Relaxed structures: CuGeF6

In CuGeF6, every Ge atom was replaced by Si or Pb. Each began in the structure of CuGeF6, and the atoms and the lattice relaxed within its symmetry.

CuGeF6 (P-31c), spin-polarized, unstable to distortion according to a learned potential, relaxed in PBEsol:
{"group": "P-31c", "cell": {"a": 4.844, "c": 9.007}, "sites": [["Cu", "2c", "1/3", "2/3", 0.25], ["F", "12i", 0.0192, 0.316, 0.1165], ["Ge", "2b", 0, 0, 0]]}

CuSiF6 (P-31c), spin-polarized, unstable to distortion according to a learned potential, relaxed in PBEsol:
{"group": "P-31c", "cell": {"a": 4.729, "c": 8.773}, "sites": [["Cu", "2c", "1/3", "2/3", 0.25], ["F", "12i", 0.0159, 0.3023, 0.1118], ["Si", "2b", 0, 0, 0]]}

CuPbF6 (P-31c), spin-polarized, relaxed in PBEsol:
{"group": "P-31c", "cell": {"a": 5.138, "c": 9.631}, "sites": [["Cu", "2c", "1/3", "2/3", 0.25], ["F", "12i", 0.0346, 0.3505, 0.1286], ["Pb", "2b", 0, 0, 0]]}

CuSiF6 (P-31c), held on the lattice of CuGeF6, spin-polarized, relaxed in r2SCAN:
{"group": "P-31c", "cell": {"a": 4.811, "c": 8.997}, "sites": [["Cu", "2c", "1/3", "2/3", 0.25], ["F", "12i", 0.0346, 0.3045, 0.1095], ["Si", "2b", 0, 0, 0]]}

CuSiF6 (P-31c), held on the lattice of CuGeF6, spin-polarized, relaxed in PBEsol:
{"group": "P-31c", "cell": {"a": 4.844, "c": 9.007}, "sites": [["Cu", "2c", "1/3", "2/3", 0.25], ["F", "12i", 0.0378, 0.3055, 0.1096], ["Si", "2b", 0, 0, 0]]}
